Relaxed structures: Sn3Ge3STe5

One point defect at a time was put into Sn3Ge3STe5: Sn vacancy (next to 6 Te); S-on-Sn antisite (next to 2 S and 4 Te). The perfect cell has 24 atoms. Its lattice was held, and the atoms relaxed.

Sn3Ge3STe5 (P1), relaxed in vdW-DF3-opt2 (Quantum ESPRESSO):
24
Lattice="-0.0023 8.5699 0.0078 -2.4913 -4.2779 7.2114 11.1825 -2.1454 -0.0117" pbc="T T T"
Ge 3.67 2.137 0.036
Sn 10.981 2.14 0.021
Ge 3.669 6.422 0.04
Sn 10.98 6.425 0.025
Sn 7.676 0.003 0.223
Sn 7.674 4.288 0.227
Te 4.911 -0.003 1.5
Te 4.91 4.282 1.503
S 8.787 -2.136 1.603
Te 1.273 2.142 1.562
S 8.786 2.149 1.607
Te 1.272 6.426 1.566
Ge 9.903 -0.002 3.548
Ge 6.157 -2.143 3.563
Sn 2.501 0.003 3.645
Ge 6.156 2.142 3.567
Sn 2.5 4.288 3.649
Ge 9.902 4.283 3.552
Te 7.434 -4.286 4.955
Te 7.433 -0.001 4.959
Te -0.138 0.005 5.118
Te -0.139 4.29 5.122
Te 3.905 -2.137 5.261
Te 3.904 2.148 5.265

Sn3Ge3STe5 (P1), relaxed in r2SCAN (VASP):
24
Lattice="0 8.5459 0.0025 -2.4886 -4.2715 7.4521 11.1889 -2.1365 -0.0026" pbc="T T T"
Sn 11.007 2.136 0.044
Sn 11.007 6.409 0.046
Sn 7.67 0.004 0.188
Ge 3.685 2.134 0.164
Sn 7.67 4.277 0.189
Ge 3.685 6.407 0.165
S 8.781 -2.13 1.475
S 8.781 2.143 1.476
Te 4.921 0 1.565
Te 1.265 2.135 1.602
Te 4.921 4.273 1.567
Te 1.265 6.408 1.604
Sn 2.507 0.001 3.749
Sn 2.507 4.274 3.75
Ge -1.253 -2.138 3.773
Ge 6.156 -2.14 3.787
Ge -1.253 2.135 3.774
Ge 6.156 2.133 3.788
Te 7.441 -4.275 5.154
Te -0.123 0.003 5.25
Te 7.441 -0.002 5.155
Te -0.124 4.276 5.251
Te 3.879 -2.134 5.366
Te 3.879 2.139 5.368

Sn3Ge3STe5 (P1), relaxed in LDA (CP2K):
24
Lattice="0.0001 8.4392 0.0063 -2.4477 -4.2145 7.0744 10.9776 -2.1096 -0.0123" pbc="T T T"
Ge 3.612 2.097 0.017
Sn 10.782 2.113 0.026
Ge 3.612 6.316 0.02
Sn 10.782 6.332 0.029
Sn 7.533 0.007 0.223
Sn 7.533 4.226 0.226
Te 4.828 -0.003 1.478
Te 1.242 2.112 1.535
Te 4.828 4.217 1.481
Te 1.242 6.331 1.538
S 8.619 -2.086 1.591
S 8.619 2.133 1.595
Ge 6.058 -2.111 3.481
Ge 9.715 -0.016 3.455
Ge 6.058 2.108 3.484
Ge 9.715 4.203 3.458
Sn 2.453 0.007 3.579
Sn 2.453 4.226 3.582
Te 7.299 -4.22 4.868
Te 7.299 0 4.871
Te -0.135 0.003 5.018
Te -0.135 4.222 5.021
Te 3.823 -2.097 5.163
Te 3.823 2.123 5.166

A neutral Sn vacancy (next to 6 Te) in Sn3Ge3STe5 (P1), 24-atom cell, relaxed in vdW-DF3-opt2 (Quantum ESPRESSO):
23
Lattice="-0.0023 8.5699 0.0078 -2.4913 -4.2779 7.2114 11.1825 -2.1454 -0.0117" pbc="T T T"
Sn 10.968 2.131 0.09
Ge 3.711 6.369 0.144
Sn 7.665 0 0.216
Te 4.918 0.041 1.563
Te 1.377 2.212 1.629
Te 4.897 4.313 1.623
S 8.786 -1.864 1.707
S 8.833 1.964 1.665
Te 1.303 6.4 1.674
Ge 9.722 -0.099 3.153
Ge 6.112 -2.188 3.459
Ge 6.114 2.11 3.647
Ge -1.191 -2.178 3.716
Sn 2.496 0.025 3.679
Te 7.492 0.019 4.996
Te 7.425 -4.261 5.064
Te 3.854 -2.165 5.212
Te -0.092 0.028 5.173
Te -0.013 4.356 5.215
Te 3.822 2.214 5.261
Ge 1.06 -2.234 6.984
Sn 4.896 -0.003 7.11
Sn -2.384 4.292 7.143

A neutral Sn vacancy (next to 6 Te) in Sn3Ge3STe5 (P1), 24-atom cell, relaxed in r2SCAN (VASP):
23
Lattice="0 8.5459 0.0025 -2.4886 -4.2715 7.4521 11.1889 -2.1365 -0.0026" pbc="T T T"
Sn 11.012 2.111 0.146
Sn 7.636 -0.016 0.237
Ge 3.716 6.394 0.242
Te 4.903 0.043 1.622
Te 1.37 2.157 1.607
Te 4.913 4.33 1.579
S 8.789 -1.79 1.695
S 8.885 1.839 1.653
Te 1.288 6.421 1.689
Ge 9.685 -0.103 3.142
Ge 6.115 -2.159 3.704
Sn 2.486 -0.001 3.831
Ge 6.136 2.113 3.839
Ge -1.163 -2.163 4.001
Te 7.521 0.013 5.041
Te 7.408 -4.237 5.267
Te -0.054 -0.001 5.332
Te 3.872 -2.137 5.372
Te 3.862 2.146 5.424
Te -0.034 4.383 5.465
Ge 1.073 -2.229 7.299
Sn 4.86 -0.002 7.291
Sn -2.382 4.281 7.367

A neutral Sn vacancy (next to 6 Te) in Sn3Ge3STe5 (P1), 24-atom cell, relaxed in LDA (CP2K):
23
Lattice="0.0001 8.4392 0.0063 -2.4477 -4.2145 7.0744 10.9776 -2.1096 -0.0123" pbc="T T T"
Sn 10.767 2.101 0.094
Ge 3.638 6.257 0.107
Sn 7.524 0.005 0.219
Te 4.833 0.038 1.532
Te 1.339 2.174 1.605
Te 4.81 4.239 1.579
Te 1.262 6.316 1.629
S 8.588 -1.832 1.705
S 8.67 1.955 1.653
Ge 9.55 -0.097 3.114
Ge 6.055 -2.138 3.368
Sn 2.456 0.024 3.615
Ge 6.006 2.077 3.559
Ge -1.188 6.27 3.615
Te 7.354 0.023 4.913
Te 7.285 -4.196 4.965
Te 3.79 -2.121 5.122
Te -0.092 0.024 5.07
Te -0.023 4.277 5.11
Te 3.751 2.177 5.176
Ge 1.06 -2.191 6.852
Sn 4.812 -0.011 6.979
Sn -2.339 4.235 6.999

A neutral S-on-Sn antisite (next to 2 S and 4 Te) in Sn3Ge3STe5 (P1), 24-atom cell, relaxed in PBEsol (our DFT code):
24
Lattice="-0.0022 8.4979 0.0178 -2.4698 -4.2335 7.0529 11.0608 -2.1274 -0.0227" pbc="T T T"
Sn 10.868 -2.102 0.029
Sn 10.827 2.106 0.002
Sn 7.614 -0.023 0.196
S 7.027 4.196 0.476
Te 4.845 4.244 1.409
Te 4.916 -0.003 1.469
Te 1.35 2.157 1.507
Te 1.306 6.356 1.535
S 8.842 1.785 1.737
S 8.851 -1.861 1.753
Ge 9.644 -0.022 3.183
Ge 9.824 -4.187 3.45
Ge 6.041 -2.083 3.41
Ge 6.049 2.129 3.424
Sn 2.496 0.004 3.531
Sn 2.559 4.273 3.697
Te 7.385 -4.245 4.835
Te 7.319 0.014 4.823
Te -0.043 4.311 5.048
Te -0.046 -0.062 5.063
Te 3.901 -2.075 5.207
Te 3.866 2.098 5.182
Ge 1.068 -2.107 6.819
Ge 1.153 2.217 7.011

A neutral S-on-Sn antisite (next to 2 S and 4 Te) in Sn3Ge3STe5 (P1), 24-atom cell, relaxed in vdW-DF3-opt2 (Quantum ESPRESSO):
24
Lattice="-0.0023 8.5699 0.0078 -2.4913 -4.2779 7.2114 11.1825 -2.1454 -0.0117" pbc="T T T"
Sn 10.93 2.133 0.04
Ge 3.681 6.518 0.002
Sn 10.977 -2.125 0.075
Sn 7.681 -0.025 0.217
S 7.107 4.226 0.355
Te 4.942 4.271 1.416
Te 4.979 -0.009 1.517
Te 1.366 2.179 1.521
Te 1.336 6.405 1.563
S 8.935 -1.878 1.779
S 8.914 1.799 1.782
Ge 9.719 -0.017 3.25
Ge 6.123 -2.093 3.51
Ge 6.141 2.151 3.533
Ge -1.233 -2.107 3.604
Sn 2.504 0.006 3.614
Sn 2.59 4.3 3.771
Te 7.394 0.008 4.945
Te 7.486 -4.291 4.964
Te -0.043 -0.083 5.187
Te -0.008 4.326 5.156
Te 3.937 -2.1 5.29
Te 3.911 2.118 5.259
Ge 1.069 -2.116 6.97

A neutral S-on-Sn antisite (next to 2 S and 4 Te) in Sn3Ge3STe5 (P1), 24-atom cell, relaxed in r2SCAN (VASP):
24
Lattice="0 8.5459 0.0025 -2.4886 -4.2715 7.4521 11.1889 -2.1365 -0.0026" pbc="T T T"
Sn 11.028 -2.094 0.1
Sn 10.955 2.123 0.097
Ge 3.666 6.518 0.152
Sn 7.695 -0.054 0.251
S 6.952 4.411 0.423
Te 4.839 4.25 1.404
Te 1.391 2.162 1.484
Te 5.01 -0.068 1.626
S 9.024 -1.796 1.75
Te 1.342 6.371 1.653
S 8.923 1.778 1.761
Ge 9.733 0.03 3.216
Ge 6.088 -2.041 3.599
Sn 2.514 -0.018 3.77
Ge 6.149 2.162 3.781
Ge -1.187 -2.197 3.905
Sn 2.583 4.285 3.918
Te 7.442 -0.008 4.949
Te 7.516 -4.331 5.2
Te 0.031 4.255 5.331
Te 3.934 -2.119 5.364
Te -0.018 -0.146 5.377
Te 3.9 2.094 5.418
Ge 1.058 -2.056 7.17

A neutral S-on-Sn antisite (next to 2 S and 4 Te) in Sn3Ge3STe5 (P1), 24-atom cell, relaxed in LDA (CP2K):
24
Lattice="0.0001 8.4392 0.0063 -2.4477 -4.2145 7.0744 10.9776 -2.1096 -0.0123" pbc="T T T"
Sn 10.763 -2.089 0.071
Sn 10.731 2.098 0.058
Sn 7.528 -0.013 0.213
S 7.057 4.18 0.385
Te 4.88 4.213 1.387
Te 4.872 0.005 1.472
Te 1.324 2.137 1.501
Te 1.285 6.32 1.524
S 8.734 -1.842 1.764
S 8.735 1.785 1.768
Ge 9.542 -0.025 3.197
Ge 6.036 -2.08 3.426
Ge 9.755 -4.189 3.49
Ge 6.046 2.107 3.456
Sn 2.464 0.001 3.564
Sn 2.552 4.238 3.678
Te 7.338 -4.216 4.862
Te 7.266 0.008 4.859
Te -0.021 4.26 5.042
Te -0.053 -0.062 5.067
Te 3.867 -2.069 5.187
Te 3.828 2.091 5.172
Ge 1.067 -2.103 6.846
Ge 1.171 2.179 7.05
